Relaxed structures from a DFT study of interstitial Ti in Nb2O5 (C2/c)

They can include metastable forms and reference structures, such as a clean host or a free molecule. Learned potentials proposed many of the starting structures, and made any amorphous part.

A periodic cell (Nb20O50Ti, charge +4), relaxed in r2SCAN:
71
Lattice="6.3972 -7.3394 0.0298 -7.8231 -2.4465 5.3619 -4.9713 -7.3394 -5.4214" pbc="T T T"
Nb -3.633 -11.075 -4.177
Nb -0.669 -13.407 -4.116
O -5.338 -6.927 -4.132
Nb -3.581 -6.188 -4.064
O -1.717 -10.148 -3.454
O -1.717 -15.015 -3.416
O -4.248 -9.536 -2.99
O 2.072 -11.968 -2.928
O -7.158 -10.042 -2.562
O -0.685 -12.537 -2.52
O -0.719 -7.625 -2.515
O -3.246 -11.891 -2.058
O -3.241 -6.981 -2.057
O 3.136 -9.409 -2.04
Nb -1.569 -10.916 -1.626
Nb -4.26 -8.549 -1.459
O -6.036 -12.637 -1.366
Nb 2.24 -10.975 -1.435
Nb -7.791 -8.486 -1.371
O -6.017 -7.782 -1.396
Nb -1.425 -6.108 -1.36
Nb 2.12 -6.093 -1.363
O 0.336 -5.351 -1.354
Nb -4.289 -13.431 -1.326
O 0.313 -10.395 -1.161
O -2.427 -14.276 -0.719
O -8.852 -11.839 -0.748
O -2.434 -9.429 -0.748
O 3.929 -6.957 -0.715
O -2.538 -4.546 -0.719
O -4.97 -10.08 -0.29
O 1.398 -2.747 -0.275
O -4.963 -14.955 -0.206
O 1.401 -7.625 -0.243
O -5.045 -5.149 -0.071
O -7.813 -14.361 0.133
O -1.358 -11.824 0.215
O -7.795 -9.466 0.179
O -1.422 -7.087 0.183
O -1.589 -2.166 0.161
O -3.911 -12.567 0.641
O -10.354 -10.163 0.617
O -3.934 -7.78 0.616
O 2.435 -5.256 0.686
O -4.195 -2.845 0.717
Ti 0.243 -11.116 0.766
Nb -8.471 -11 1.275
Nb -4.958 -10.999 1.273
Nb -2.131 -8.594 1.342
O -6.759 -6.848 1.313
Nb -8.605 -6.192 1.321
O -0.44 -4.443 1.284
Nb -2.205 -3.705 1.343
O -6.734 -11.781 1.351
O -0.297 -9.381 1.373
Nb 1.544 -8.375 1.398
Nb -4.917 -6.388 1.415
O -3.156 -10.135 1.968
O -9.583 -7.701 1.977
O -3.218 -5.263 2.005
O -5.675 -9.452 2.421
O -5.767 -4.526 2.393
O 0.61 -7.037 2.505
O -2.172 -7.597 2.849
O -8.567 -5.148 2.82
O -4.694 -6.928 3.369
O -4.673 -2.051 3.404
Nb -2.865 -10.953 4.029
O -1.065 -10.234 4.045
Nb -2.838 -6.006 4.017
Nb -5.673 -3.538 4.107

A periodic cell (Nb20O50Ti, charge +2), relaxed in r2SCAN:
71
Lattice="6.3972 -7.3394 0.0298 -7.8231 -2.4465 5.3619 -4.9713 -7.3394 -5.4214" pbc="T T T"
Nb -3.537 -11.033 -4.084
Nb -0.734 -13.521 -4.018
O -5.308 -6.904 -4.047
Nb -3.498 -6.34 -3.96
O -1.748 -15.058 -3.376
O -1.703 -10.143 -3.414
O 2.036 -11.858 -3.005
O -4.233 -9.486 -2.928
O -0.717 -12.513 -2.497
O -7.109 -10.091 -2.524
O -0.729 -7.607 -2.52
O -3.209 -11.845 -2.053
O 3.157 -9.412 -1.961
O -3.253 -6.938 -2.013
Nb -4.133 -13.43 -1.432
Nb -7.82 -8.569 -1.383
Nb -4.263 -8.541 -1.366
O -6.044 -7.817 -1.367
Nb -1.386 -6.024 -1.358
O -5.989 -12.766 -1.332
Nb -1.424 -10.959 -1.345
Nb 2.148 -10.945 -1.311
O 0.374 -10.229 -1.339
Nb 2.16 -6.057 -1.301
O 0.377 -5.313 -1.316
O -2.451 -14.331 -0.69
O -8.858 -11.853 -0.741
O -2.447 -9.404 -0.718
O 3.954 -6.981 -0.668
O -2.453 -4.527 -0.724
O -4.998 -5.212 -0.292
O -4.975 -10.08 -0.245
O 1.42 -7.616 -0.166
O 1.431 -2.738 -0.211
O -5.004 -14.95 -0.101
O -7.79 -14.419 0.178
O -1.536 -11.942 0.192
O -7.806 -9.53 0.178
O -1.407 -7.032 0.18
O -1.413 -2.177 0.23
Ti -6.168 -13.511 0.568
O -10.329 -10.204 0.636
O -3.954 -2.844 0.648
O -4.124 -12.628 0.728
O -3.956 -7.715 0.666
O 2.479 -5.249 0.708
O -6.683 -11.823 1.321
Nb -8.527 -11.042 1.321
O -0.35 -9.363 1.342
Nb 1.442 -8.633 1.343
Nb -2.071 -8.534 1.311
O -6.809 -6.889 1.312
Nb -8.566 -6.158 1.328
Nb -5.007 -6.179 1.256
Nb -4.833 -10.841 1.399
O -0.341 -4.463 1.369
Nb -2.114 -3.732 1.351
O -3.222 -5.26 1.916
O -3.121 -10.133 2
O -9.592 -7.708 1.993
O -5.712 -4.629 2.427
O -5.766 -9.499 2.489
O 0.689 -7.106 2.503
O -2.123 -7.61 2.867
O -8.563 -5.162 2.857
O -4.703 -6.999 3.343
O -4.657 -2.104 3.374
Nb -2.928 -5.997 3.888
Nb -5.698 -3.655 3.959
Nb -2.834 -10.981 4.09
O -1.064 -10.235 4.074

A periodic cell (Nb20O50Ti, charge +2, atomic moments summing to 1.8 μB), relaxed in r2SCAN:
71
Lattice="6.3972 -7.3394 0.0298 -7.8231 -2.4465 5.3619 -4.9713 -7.3394 -5.4214" pbc="T T T"
Nb -3.631 -11.045 -4.065
O -5.292 -6.859 -4.078
Nb -3.522 -6.129 -4.102
Nb -0.679 -13.47 -4.028
O -1.737 -15.033 -3.398
O -1.765 -10.194 -3.386
O 2.265 -11.925 -2.898
O -4.279 -9.511 -2.909
O -0.691 -7.622 -2.638
O -0.684 -12.504 -2.494
O -7.122 -10.081 -2.501
O -3.234 -11.861 -2.029
O 3.133 -9.362 -1.999
O -3.23 -6.976 -2.034
Nb -7.859 -8.457 -1.482
O 0.303 -5.418 -1.516
Nb -4.267 -13.408 -1.416
O -6.046 -12.661 -1.406
Nb -1.434 -10.939 -1.368
Nb 2.131 -10.923 -1.362
O 0.35 -10.217 -1.413
Nb -4.289 -8.534 -1.362
O -6.074 -7.782 -1.413
Nb -1.57 -6.103 -1.291
Nb 2.203 -5.982 -1.183
O -8.842 -11.845 -0.778
O -2.446 -14.278 -0.746
O -2.456 -9.401 -0.72
O 3.963 -6.951 -0.659
O -2.467 -4.513 -0.692
O -4.958 -14.946 -0.251
O -4.982 -5.155 -0.259
O -4.985 -10.037 -0.213
O 1.403 -7.616 -0.211
O 1.431 -2.721 -0.183
O -7.832 -14.369 0.161
O -1.362 -11.881 0.209
O -7.792 -9.399 0.228
O -1.404 -7.062 0.218
O -1.436 -2.134 0.218
O -10.342 -10.151 0.605
O -3.975 -12.568 0.664
O -3.951 -7.67 0.659
O 2.452 -5.246 0.745
O -3.96 -2.804 0.654
Nb -8.637 -11.215 1.183
O -6.754 -6.934 1.234
O -6.795 -11.768 1.261
Nb -5.021 -11.031 1.334
O -0.383 -9.339 1.329
Nb -2.179 -8.629 1.345
Nb 1.382 -8.595 1.324
Nb -4.934 -6.075 1.3
Nb -8.61 -5.959 1.272
O -0.4 -4.467 1.292
Nb -2.17 -3.663 1.348
Ti -7.428 -8.576 1.935
O -9.384 -7.767 1.888
O -3.211 -10.133 2.001
O -3.178 -5.248 1.972
O -5.778 -9.443 2.43
O 0.698 -7.053 2.473
O -5.738 -4.62 2.46
O -2.14 -7.621 2.878
O -8.56 -5.165 2.896
O -4.672 -6.952 3.365
O -4.672 -2.086 3.356
O -1.095 -10.217 4.022
Nb -2.823 -6.102 4.006
Nb -5.727 -3.61 3.993
Nb -2.876 -10.951 4.062

A periodic cell (Nb20O50Ti, charge +3, atomic moments summing to 0.9 μB), relaxed in r2SCAN:
71
Lattice="6.3972 -7.3394 0.0298 -7.8231 -2.4465 5.3619 -4.9713 -7.3394 -5.4214" pbc="T T T"
Nb -3.533 -11.023 -4.099
O -5.316 -6.885 -4.053
Nb -0.75 -13.532 -4.02
Nb -3.491 -6.363 -3.965
O -1.75 -15.058 -3.378
O -1.709 -10.146 -3.41
O 2.057 -11.863 -2.981
O -4.231 -9.481 -2.94
O -0.725 -12.506 -2.511
O -7.108 -10.098 -2.523
O -0.732 -7.607 -2.523
O -3.227 -11.858 -2.06
O 3.16 -9.405 -1.952
O -3.256 -6.939 -2.014
Nb -4.12 -13.432 -1.449
Nb -7.817 -8.574 -1.382
Nb -4.267 -8.542 -1.373
O -6.05 -7.814 -1.381
Nb -1.39 -6.021 -1.36
Nb -1.42 -10.955 -1.344
Nb 2.16 -10.923 -1.283
O 0.375 -10.236 -1.331
Nb 2.148 -6.068 -1.3
O 0.374 -5.309 -1.315
O -6.009 -12.81 -1.224
O -8.843 -11.864 -0.753
O -2.493 -14.34 -0.691
O -2.448 -9.409 -0.725
O 3.96 -6.968 -0.67
O -2.449 -4.519 -0.716
O -4.977 -10.079 -0.251
O -4.992 -5.206 -0.294
O 1.428 -7.619 -0.168
O 1.436 -2.741 -0.23
O -5.02 -14.944 -0.078
O -7.764 -14.377 0.192
O -1.557 -11.954 0.18
O -7.803 -9.536 0.171
O -1.406 -7.033 0.176
O -1.403 -2.162 0.23
O -10.324 -10.217 0.62
Ti -6.157 -13.527 0.662
O -4.151 -12.633 0.737
O -3.955 -7.714 0.66
O 2.487 -5.243 0.697
O -3.946 -2.837 0.652
Nb -5.016 -6.181 1.244
O -6.687 -11.823 1.342
Nb -8.53 -11.045 1.325
O -0.351 -9.368 1.33
Nb 1.428 -8.638 1.344
Nb -2.075 -8.528 1.303
O -6.812 -6.888 1.294
Nb -8.572 -6.159 1.333
Nb -2.098 -3.713 1.339
Nb -4.833 -10.833 1.393
O -0.337 -4.459 1.382
O -3.192 -5.263 1.927
O -3.125 -10.129 1.996
O -9.595 -7.713 1.991
O -5.697 -4.633 2.417
O -5.773 -9.496 2.487
O 0.68 -7.088 2.485
O -2.108 -7.618 2.87
O -8.566 -5.158 2.854
O -4.686 -7.003 3.337
O -4.655 -2.098 3.363
Nb -2.953 -6.015 3.855
Nb -5.691 -3.657 3.947
Nb -2.824 -10.966 4.085
O -1.053 -10.233 4.063

A periodic cell (Nb48O120Ti, charge +4), relaxed in r2SCAN:
169
Lattice="-12.7944 0 -0.0595 -3.5454 7.3394 -10.813 -3.5454 -7.3394 -10.813" pbc="T T T"
O -17.422 -0.367 -20.967
O -7.423 0.413 -20.252
O -10.252 -0.367 -19.632
O -12.763 0.313 -19.15
O -15.621 -0.287 -18.748
O -18.144 0.365 -18.275
O -11.755 -2.079 -18.241
Nb -9.955 -1.182 -17.561
Nb -6.395 -1.177 -17.56
O -8.172 -0.444 -17.568
Nb -16.337 1.235 -17.579
Nb -12.804 1.219 -17.569
O -14.561 1.992 -17.596
O -17.366 2.797 -16.96
O -17.383 -2.076 -16.945
O -10.982 0.367 -16.928
O -13.534 -0.304 -16.463
O -7.1 -2.729 -16.413
O -7.112 2.166 -16.443
O -9.914 2.741 -16.056
O -9.956 -2.165 -16.026
O -16.333 0.279 -16.031
O -12.468 2.077 -15.559
O -12.485 -2.799 -15.536
O -6.077 -0.353 -15.522
O -8.879 -4.463 -14.889
Nb -7.084 -3.752 -14.903
Nb -10.645 -3.724 -14.881
O -15.32 -2.017 -14.913
Nb -13.577 -1.286 -14.92
Nb -17.116 -1.249 -14.889
Nb -7.109 1.214 -14.896
Nb -10.627 1.264 -14.931
O -15.264 2.896 -14.899
Nb -17.051 3.616 -14.91
Nb -13.486 3.636 -14.914
O -8.882 0.447 -14.85
O -5.332 -2.803 -14.189
O -11.658 -0.367 -14.242
O -5.292 2.068 -14.187
O -11.673 4.521 -14.235
O -14.193 0.268 -13.753
O -14.185 5.181 -13.757
O -14.222 -4.603 -13.734
O -7.872 -2.185 -13.746
O -7.801 2.754 -13.743
O -17.058 -5.173 -13.383
O -17.042 4.612 -13.384
O -10.653 -2.756 -13.324
O -17.092 -0.292 -13.34
O -10.654 2.156 -13.348
O -13.194 -2.09 -12.852
O -13.176 2.804 -12.853
O -6.764 5.283 -12.85
O -6.798 -4.536 -12.839
O -6.828 0.362 -12.846
Nb -11.496 -1.132 -12.421
Nb -11.358 -6.067 -12.177
Nb -7.804 -6.119 -12.233
O -9.572 -5.354 -12.188
Nb -14.242 -3.672 -12.163
Nb -4.985 -3.684 -12.175
O -16.007 -2.906 -12.192
Nb -7.705 -1.218 -12.246
Nb -14.204 1.279 -12.224
Nb -4.989 1.298 -12.161
O -16 1.982 -12.187
Nb -11.364 3.716 -12.184
Nb -7.786 3.763 -12.22
O -9.589 4.447 -12.202
Nb -14.173 6.155 -12.217
Nb -4.942 6.189 -12.2
O -9.621 -0.606 -11.978
O -12.392 0.356 -11.566
O -12.369 -4.487 -11.531
O -6.074 -2.099 -11.495
O -6.002 2.836 -11.528
O -12.387 5.25 -11.53
O -14.914 -0.274 -11.058
O -8.517 2.201 -11.056
O -14.912 4.617 -11.051
O -8.513 7.039 -11.052
O -14.9 -5.185 -11.031
O -8.587 -2.684 -10.844
O -11.322 2.706 -10.653
O -11.366 -7.045 -10.639
O -4.986 -4.629 -10.623
O -11.282 -2.035 -10.596
O -5.143 0.281 -10.628
O -4.944 5.206 -10.633
O -7.493 -5.314 -10.17
O -13.857 -2.787 -10.174
O -13.87 2.083 -10.162
O -7.766 -0.386 -10.054
O -7.489 4.536 -10.139
Ti -9.675 -1.292 -10.017
Nb -14.899 -6.196 -9.487
Nb -5.647 -6.204 -9.46
O -10.294 -4.41 -9.494
Nb -12.132 -3.745 -9.496
Nb -5.705 -1.257 -9.451
Nb -14.916 -1.239 -9.517
O -10.256 0.43 -9.473
Nb -12.142 1.248 -9.488
O -3.889 2.902 -9.46
Nb -14.907 3.667 -9.502
Nb -5.626 3.723 -9.497
O -10.289 5.353 -9.478
Nb -12.068 6.079 -9.481
Nb -8.507 6.081 -9.499
Nb -8.456 -3.936 -9.352
O -3.934 -1.954 -9.449
Nb -8.417 1.444 -9.426
O -13.095 -0.344 -8.861
O -13.091 -5.261 -8.827
O -6.742 -2.813 -8.789
O -6.685 2.113 -8.818
O -13.099 4.53 -8.834
O -9.304 -2.084 -8.377
O -2.819 -4.611 -8.313
O -2.825 0.291 -8.321
O -9.325 2.769 -8.307
O -2.84 5.179 -8.291
O -5.72 -5.161 -7.959
O -12.077 -2.713 -7.989
O -5.729 -0.267 -7.927
O -12.072 2.171 -7.942
O -5.673 4.626 -7.921
O -14.586 -2.079 -7.483
O -14.586 2.811 -7.465
O -8.242 -4.495 -7.426
O -8.217 0.393 -7.382
Nb -6.35 -3.58 -6.785
Nb -2.792 -3.641 -6.774
O -4.588 -2.883 -6.766
Nb -12.804 -1.198 -6.8
O -10.99 -0.459 -6.8
Nb -2.821 1.263 -6.772
O -4.6 1.989 -6.751
Nb -12.824 3.736 -6.777
O -11.022 4.457 -6.76
Nb -6.386 1.271 -6.716
Nb -9.247 3.765 -6.732
Nb -9.212 -1.091 -6.647
O -7.41 -2.08 -6.121
O -13.804 0.36 -6.148
O -7.431 2.813 -6.113
O -9.935 -2.736 -5.652
O -3.528 -0.3 -5.639
O -9.944 2.175 -5.607
O -12.783 -2.179 -5.271
O -12.797 2.732 -5.254
O -6.384 0.277 -5.197
O -2.5 -2.823 -4.724
O -8.92 -0.371 -4.744
O -2.515 2.069 -4.728
O -5.306 -2.014 -4.064
Nb -3.519 -1.276 -4.102
O -11.714 0.452 -4.094
Nb -13.489 1.174 -4.123
Nb -9.942 1.218 -4.06
Nb -7.076 -1.286 -4.039
O -1.726 -0.365 -3.407
O -8.139 2.083 -3.413
O -4.264 0.278 -2.968
O -7.101 -0.284 -2.521
O -9.618 0.373 -2.037
O -12.417 -0.439 -1.41
O -2.436 0.368 -0.712

A periodic cell (Nb48O120Ti, charge +2, atomic moments summing to 1.8 μB), relaxed in r2SCAN:
169
Lattice="-12.7944 0 -0.0595 -3.5454 7.3394 -10.813 -3.5454 -7.3394 -10.813" pbc="T T T"
O -17.428 -0.379 -20.996
O -7.437 0.482 -20.268
Ti -14.524 1.237 -19.656
O -10.287 -0.346 -19.621
O -12.858 0.324 -19.195
O -15.59 -0.297 -18.882
O -11.778 -2.064 -18.26
O -18.142 0.333 -18.283
O -14.608 1.901 -17.759
Nb -9.946 -1.201 -17.599
Nb -6.399 -1.244 -17.561
O -8.162 -0.471 -17.59
Nb -16.492 1.222 -17.553
Nb -12.691 1.319 -17.463
O -17.369 -2.1 -16.957
O -10.939 0.359 -16.922
O -17.361 2.816 -16.94
O -13.507 -0.282 -16.457
O -7.105 -2.741 -16.408
O -7.081 2.167 -16.44
O -9.943 -2.175 -16.054
O -16.306 0.254 -16.044
O -9.939 2.728 -16.039
O -12.473 -2.809 -15.564
O -6.049 -0.362 -15.539
O -12.451 2.088 -15.524
O -8.893 -4.444 -14.877
Nb -10.673 -3.694 -14.899
Nb -7.112 -3.726 -14.855
O -15.279 -2.011 -14.908
Nb -17.071 -1.298 -14.893
Nb -13.506 -1.267 -14.919
O -8.847 0.447 -14.885
Nb -10.618 1.169 -14.878
Nb -7.062 1.192 -14.9
O -15.278 2.893 -14.948
Nb -17.055 3.656 -14.897
Nb -13.512 3.651 -14.893
O -11.681 -0.354 -14.257
O -5.298 -2.826 -14.198
O -5.281 2.093 -14.214
O -11.685 4.528 -14.236
O -14.218 -4.609 -13.767
O -14.207 0.282 -13.761
O -7.808 -2.159 -13.728
O -7.811 2.73 -13.741
O -14.225 5.168 -13.743
O -17.071 -5.184 -13.354
O -10.661 -2.717 -13.363
O -17.055 -0.285 -13.378
O -17.046 4.611 -13.351
O -10.63 2.147 -13.33
O -13.179 -2.074 -12.874
O -13.178 2.812 -12.864
O -6.796 -4.527 -12.826
O -6.769 0.38 -12.848
O -6.786 5.249 -12.829
Nb -11.396 -6.03 -12.263
Nb -7.807 -6.079 -12.177
O -9.613 -5.356 -12.198
Nb -14.21 -3.612 -12.242
O -15.999 -2.897 -12.225
Nb -7.79 -1.15 -12.207
Nb -11.365 -1.137 -12.232
O -9.578 -0.428 -12.219
Nb -14.201 1.261 -12.225
Nb -4.966 1.279 -12.175
O -15.983 2.009 -12.231
Nb -11.36 3.675 -12.218
Nb -7.812 3.696 -12.198
O -9.594 4.437 -12.195
Nb -14.244 6.171 -12.21
Nb -4.986 -3.626 -12.145
Nb -5.009 6.154 -12.145
O -12.391 -4.51 -11.578
O -12.399 0.383 -11.551
O -12.385 5.273 -11.553
O -6.007 -2.072 -11.517
O -6.009 2.81 -11.52
O -14.902 -5.168 -11.069
O -14.937 -0.263 -11.059
O -8.522 -2.706 -11.048
O -8.532 2.167 -11.029
O -14.909 4.609 -11.032
O -8.526 7.067 -11.013
O -11.334 -2.1 -10.671
O -11.332 -6.969 -10.571
O -4.979 -4.603 -10.606
O -4.967 0.296 -10.633
O -11.389 2.747 -10.648
O -4.983 5.173 -10.611
O -13.923 -2.778 -10.177
O -13.906 2.073 -10.162
O -7.501 -5.233 -10.13
O -7.499 -0.353 -10.147
O -7.506 4.527 -10.141
O -10.273 -4.464 -9.564
Nb -12.158 5.889 -9.592
Nb -14.902 -6.148 -9.538
Nb -5.694 -6.149 -9.456
Nb -8.448 -3.635 -9.501
Nb -12.144 -3.52 -9.527
O -3.916 -1.984 -9.464
Nb -14.947 -1.217 -9.507
Nb -5.686 -1.224 -9.481
O -10.314 0.461 -9.495
Nb -12.099 1.181 -9.489
Nb -8.531 1.184 -9.492
O -3.942 2.861 -9.48
Nb -14.968 3.577 -9.523
Nb -5.723 3.615 -9.475
O -10.324 5.345 -9.521
Nb -8.518 6.062 -9.486
O -12.953 -5.33 -8.894
O -6.705 -2.795 -8.82
O -13.114 -0.361 -8.839
O -6.731 2.08 -8.816
O -13.13 4.465 -8.824
O -15.512 -4.607 -8.356
O -9.262 -2.171 -8.331
O -2.852 0.3 -8.291
O -9.244 2.731 -8.33
O -2.844 5.142 -8.299
O -5.685 -5.159 -7.924
O -12.087 -2.717 -7.908
O -5.689 -0.269 -7.931
O -12.097 2.149 -7.942
O -5.701 4.601 -7.937
O -14.605 -2.061 -7.457
O -14.624 2.805 -7.46
O -8.203 -4.511 -7.425
O -8.216 0.357 -7.445
Nb -6.394 -3.617 -6.756
Nb -2.828 -3.599 -6.762
O -4.607 -2.889 -6.783
Nb -9.236 -1.18 -6.787
Nb -12.811 -1.149 -6.77
O -11.017 -0.448 -6.781
Nb -6.422 1.264 -6.762
O -4.636 1.997 -6.755
Nb -12.809 3.676 -6.763
Nb -9.244 3.713 -6.794
O -11.033 4.425 -6.795
Nb -2.857 1.274 -6.739
O -7.427 -2.081 -6.122
O -13.839 0.378 -6.135
O -7.443 2.809 -6.121
O -9.948 -2.736 -5.635
O -3.564 -0.283 -5.594
O -9.962 2.161 -5.636
O -12.805 -2.141 -5.238
O -6.415 0.284 -5.225
O -12.799 2.718 -5.222
O -2.523 -2.813 -4.721
O -8.932 -0.366 -4.741
O -2.536 2.079 -4.699
O -5.341 -1.991 -4.07
Nb -7.127 -1.263 -4.066
Nb -3.556 -1.27 -4.062
O -11.746 0.443 -4.092
Nb -13.534 1.173 -4.073
Nb -9.97 1.175 -4.107
O -1.758 -0.374 -3.383
O -8.147 2.076 -3.412
O -4.267 0.278 -2.898
O -7.131 -0.292 -2.514
O -9.648 0.356 -2.039
O -12.465 -0.448 -1.4
O -2.467 0.37 -0.685

A periodic cell (Nb48O120Ti, charge +3, atomic moments summing to 0.9 μB), relaxed in r2SCAN:
169
Lattice="-12.7944 0 -0.0595 -3.5454 7.3394 -10.813 -3.5454 -7.3394 -10.813" pbc="T T T"
O -17.422 -0.415 -21.014
O -7.427 0.456 -20.266
Nb -18.394 0.982 -20.216
O -10.246 -0.385 -19.625
O -12.762 0.275 -19.16
O -15.643 -0.275 -18.804
O -11.741 -2.088 -18.25
O -18.167 0.394 -18.278
Nb -9.941 -1.206 -17.567
O -8.158 -0.458 -17.581
Nb -16.291 1.287 -17.619
Nb -12.733 1.262 -17.63
O -14.526 2.004 -17.622
Nb -6.396 -1.22 -17.549
O -17.365 -2.077 -16.972
O -17.346 2.808 -16.981
O -10.961 0.353 -16.943
O -13.498 -0.277 -16.481
O -7.124 -2.748 -16.444
O -7.069 2.162 -16.443
O -16.315 0.281 -16.088
O -9.924 2.723 -16.062
O -9.935 -2.167 -16.023
O -12.467 -2.799 -15.558
O -12.439 2.075 -15.579
O -6.062 -0.364 -15.541
Nb -13.465 3.617 -14.953
O -8.909 -4.453 -14.89
Nb -10.693 -3.699 -14.87
Nb -7.145 -3.727 -14.897
O -15.266 -1.998 -14.886
Nb -17.03 -1.232 -14.944
Nb -13.488 -1.233 -14.938
O -8.859 0.453 -14.889
Nb -10.646 1.175 -14.896
Nb -7.077 1.186 -14.896
O -15.25 2.885 -14.93
Nb -17.027 3.615 -14.904
O -5.298 -2.807 -14.256
O -11.663 4.53 -14.262
O -11.679 -0.367 -14.236
O -5.267 2.075 -14.215
O -14.237 -4.629 -13.789
O -14.189 0.304 -13.776
O -14.199 5.168 -13.808
O -7.808 -2.169 -13.735
O -7.783 2.729 -13.735
O -17.037 -5.18 -13.374
O -17.045 -0.295 -13.383
O -10.637 2.17 -13.367
O -17.033 4.608 -13.38
O -10.671 -2.726 -13.328
O -6.815 -4.54 -12.856
O -13.188 -2.073 -12.888
O -13.153 2.833 -12.889
O -6.771 0.361 -12.838
O -6.756 5.255 -12.839
Nb -14.064 -3.66 -12.288
Nb -5.072 -3.567 -12.339
Nb -14.174 1.31 -12.255
Nb -14.192 6.121 -12.266
Nb -11.358 -6.127 -12.211
Nb -7.809 -6.102 -12.172
O -9.594 -5.362 -12.177
Nb -11.369 -1.151 -12.196
Nb -7.804 -1.168 -12.206
O -9.591 -0.444 -12.171
Nb -4.959 1.267 -12.17
O -15.974 1.997 -12.236
Nb -11.335 3.741 -12.239
Nb -7.771 3.71 -12.199
O -9.559 4.452 -12.208
Nb -4.956 6.162 -12.165
O -15.947 -3.015 -12.053
O -12.386 0.391 -11.561
O -12.375 5.258 -11.562
O -12.43 -4.549 -11.532
O -5.992 -2.071 -11.535
O -5.981 2.802 -11.516
O -14.896 -0.252 -11.089
O -14.901 4.599 -11.08
O -8.509 -2.715 -11.036
O -8.506 2.172 -11.03
O -8.508 7.046 -11.016
O -14.968 -5.138 -10.91
O -11.368 -7.08 -10.661
O -11.493 -2.162 -10.666
O -11.332 2.76 -10.677
O -4.913 -4.585 -10.584
O -4.926 0.27 -10.632
O -4.957 5.18 -10.628
Ti -16.104 -3.713 -10.17
O -13.872 2.093 -10.179
O -7.463 -5.247 -10.145
O -14.085 -2.831 -10.096
O -7.468 -0.357 -10.134
O -7.471 4.523 -10.143
Nb -5.714 -6.195 -9.462
O -10.318 -4.404 -9.496
Nb -12.101 -3.704 -9.48
Nb -8.51 -3.701 -9.504
O -3.844 -2.004 -9.455
Nb -5.731 -1.2 -9.464
Nb -14.789 -1.026 -9.465
O -10.278 0.461 -9.502
Nb -8.498 1.217 -9.482
Nb -12.016 1.273 -9.535
O -3.884 2.908 -9.464
Nb -14.898 3.634 -9.534
Nb -5.667 3.633 -9.468
O -10.273 5.303 -9.482
Nb -12.035 6.031 -9.499
Nb -8.494 6.048 -9.485
O -13.056 -0.33 -8.852
O -13.095 4.526 -8.854
O -13.124 -5.26 -8.831
O -6.675 -2.794 -8.842
O -6.695 2.087 -8.815
O -2.9 -4.522 -8.386
O -9.205 -2.158 -8.359
O -2.892 0.327 -8.294
O -9.229 2.735 -8.329
O -2.812 5.196 -8.308
O -12.1 -2.712 -7.959
O -12.057 2.187 -7.967
O -5.677 -5.176 -7.949
O -5.665 -0.271 -7.919
O -5.67 4.608 -7.926
O -8.182 -4.522 -7.465
O -14.596 2.814 -7.471
O -14.594 -2.056 -7.427
O -8.181 0.369 -7.444
Nb -6.39 -3.636 -6.779
O -4.583 -2.906 -6.78
Nb -12.772 -1.171 -6.753
Nb -9.207 -1.183 -6.814
O -10.986 -0.454 -6.794
Nb -6.415 1.291 -6.756
Nb -12.796 3.718 -6.793
Nb -9.234 3.717 -6.787
O -11.015 4.451 -6.79
Nb -2.801 -3.578 -6.693
Nb -2.837 1.313 -6.718
O -4.614 2.011 -6.75
O -13.814 0.37 -6.156
O -7.398 -2.083 -6.134
O -7.431 2.819 -6.111
O -9.921 -2.741 -5.673
O -3.538 -0.273 -5.599
O -9.941 2.161 -5.64
O -12.8 2.729 -5.262
O -12.764 -2.164 -5.236
O -6.388 0.287 -5.235
O -8.9 -0.379 -4.767
O -2.505 -2.815 -4.731
O -2.53 2.087 -4.715
O -5.306 -1.999 -4.085
Nb -7.082 -1.275 -4.1
Nb -3.526 -1.246 -4.06
O -11.719 0.439 -4.112
Nb -9.923 1.142 -4.129
Nb -13.49 1.182 -4.103
O -1.73 -0.358 -3.399
O -8.162 2.087 -3.415
O -4.267 0.27 -2.905
O -7.102 -0.289 -2.549
O -9.635 0.352 -2.063
O -12.418 -0.461 -1.411
O -2.433 0.379 -0.7

A periodic cell (Nb20O50Ti, charge +4), relaxed in HSE06:
71
Lattice="6.3972 -7.3394 0.0298 -7.8231 -2.4465 5.3619 -4.9713 -7.3394 -5.4214" pbc="T T T"
Nb -0.69 -13.406 -4.132
Nb -3.609 -11.059 -4.148
O -5.333 -6.807 -4.131
Nb -3.56 -6.173 -4.061
O -1.74 -14.993 -3.418
O -1.696 -10.128 -3.406
O 2.114 -11.97 -2.866
O -4.217 -9.548 -2.918
O -0.721 -12.509 -2.6
O -7.199 -10.033 -2.634
O -0.757 -7.605 -2.595
O -3.251 -7.007 -2.071
O -3.224 -11.906 -2.032
O 3.133 -9.445 -2.049
Nb -1.574 -10.926 -1.608
O -6.034 -12.749 -1.364
Nb 2.26 -10.983 -1.416
Nb -7.813 -8.499 -1.385
Nb -4.251 -8.548 -1.446
O -6.029 -7.889 -1.405
Nb -1.44 -6.123 -1.382
O 0.333 -5.461 -1.354
Nb -4.268 -13.436 -1.308
Nb 2.132 -6.104 -1.349
O 0.319 -10.456 -1.156
O -8.856 -11.871 -0.753
O -2.436 -9.459 -0.757
O -2.418 -14.302 -0.707
O 3.928 -6.992 -0.71
O -2.541 -4.571 -0.72
O -4.933 -10.062 -0.217
O 1.432 -7.601 -0.169
O 1.438 -2.732 -0.193
O -4.923 -14.934 -0.143
O -5.03 -5.121 -0.005
O -7.86 -14.386 0.059
O -7.839 -9.488 0.106
O -1.462 -7.108 0.107
O -1.619 -2.189 0.098
O -1.342 -11.815 0.193
O -3.902 -12.544 0.635
O -10.367 -10.137 0.593
O -3.952 -7.735 0.622
O 2.426 -5.221 0.677
O -4.211 -2.82 0.714
Ti 0.252 -11.107 0.757
O -6.736 -11.672 1.331
Nb -8.488 -10.998 1.259
Nb -4.939 -10.997 1.286
O -0.31 -9.351 1.342
Nb -2.148 -8.591 1.323
O -6.746 -6.764 1.323
Nb -8.604 -6.176 1.314
O -0.429 -4.347 1.293
Nb -2.208 -3.709 1.333
Nb 1.539 -8.38 1.414
Nb -4.918 -6.365 1.439
O -3.152 -10.108 1.973
O -9.572 -7.666 1.98
O -3.208 -5.246 2.012
O -5.749 -4.498 2.409
O -5.64 -9.472 2.492
O 0.659 -7.056 2.575
O -2.194 -7.589 2.774
O -8.596 -5.138 2.765
O -4.701 -6.952 3.346
O -4.688 -2.081 3.41
Nb -2.881 -10.967 4.024
Nb -2.85 -6.017 4.004
O -1.069 -10.339 4.057
Nb -5.669 -3.548 4.103
